Relaxed structures: TaWCN

The amount of Bi in TaWCN was varied, by putting it in place of one Ta atom in cells of 32 and 16 atoms. In each cell the atoms and the lattice relaxed.

TaWCN (Pmm2), relaxed in r2SCAN (VASP):
{"group": "Pmm2", "cell": {"a": 2.86, "b": 2.937, "c": 5.079}, "sites": [["C", "1b", 0, 0.5, 0.336], ["N", "1a", 0, 0, 0.8322], ["Ta", "1d", 0.5, 0.5, 0.0001], ["W", "1c", 0.5, 0, 0.4983]]}

Bi substituting for Ta in TaWCN (Pmm2), 12.5% Bi, relaxed in r2SCAN (VASP):
{"group": "Fmm2", "cell": {"a": 11.543, "b": 11.845, "c": 10.216}, "sites": [["Bi", "4a", 0, 0, 0.7562], ["C", "8d", 0.1242, 0, 0.4185], ["C", "8d", 0.1353, 0, 0.9273], ["C", "16e", 0.1229, 0.2499, 0.9176], ["N", "16e", 0.1233, 0.1253, 0.1668], ["N", "16e", 0.1368, 0.133, 0.6596], ["Ta", "4a", 0, 0, 0.2508], ["Ta", "8b", 0.25, 0.25, 0.249], ["Ta", "8c", 0, 0.2481, 0.2497], ["Ta", "8d", 0.247, 0, 0.2497], ["W", "8c", 0, 0.1259, 0.4985], ["W", "8c", 0, 0.1266, 0.0005], ["W", "16e", 0.2499, 0.1261, 0.9993]]}

Bi substituting for Ta in TaWCN (Pmm2), 12.5% Bi, relaxed in PBE (VASP):
{"group": "Fmm2", "cell": {"a": 11.582, "b": 11.886, "c": 10.257}, "sites": [["Bi", "4a", 0, 0, 0.7563], ["C", "8d", 0.1243, 0, 0.4185], ["C", "8d", 0.1351, 0, 0.9282], ["C", "16e", 0.123, 0.2499, 0.9176], ["N", "16e", 0.1234, 0.1253, 0.1668], ["N", "16e", 0.1368, 0.1331, 0.6591], ["Ta", "4a", 0, 0, 0.2508], ["Ta", "8b", 0.25, 0.25, 0.2489], ["Ta", "8c", 0, 0.2482, 0.2496], ["Ta", "8d", 0.2472, 0, 0.2496], ["W", "8c", 0, 0.1258, 0.4984], ["W", "8c", 0, 0.1266, 0.0009], ["W", "16e", 0.2498, 0.1262, 0.9993]]}

Bi substituting for Ta in TaWCN (Pmm2), 25% Bi, relaxed in r2SCAN (VASP):
{"group": "Fmm2", "cell": {"a": 5.975, "b": 11.607, "c": 10.332}, "sites": [["Bi", "4a", 0, 0, 0.1173], ["C", "8c", 0, 0.1225, 0.4569], ["C", "8c", 0, 0.1329, 0.9483], ["N", "16e", 0.2355, 0.1357, 0.7149], ["Ta", "4a", 0, 0, 0.626], ["Ta", "8c", 0, 0.2486, 0.6271], ["W", "8b", 0.25, 0.25, 0.3748], ["W", "8d", 0.2487, 0, 0.3749]]}

Bi substituting for Ta in TaWCN (Pmm2), 25% Bi, relaxed in PBE (VASP):
{"group": "Fmm2", "cell": {"a": 5.996, "b": 11.65, "c": 10.38}, "sites": [["Bi", "4a", 0, 0, 0.1175], ["C", "8c", 0, 0.1226, 0.4569], ["C", "8c", 0, 0.1327, 0.9476], ["N", "16e", 0.2353, 0.136, 0.7152], ["Ta", "4a", 0, 0, 0.6261], ["Ta", "8c", 0, 0.2487, 0.6271], ["W", "8b", 0.25, 0.25, 0.3749], ["W", "8d", 0.2488, 0, 0.3748]]}
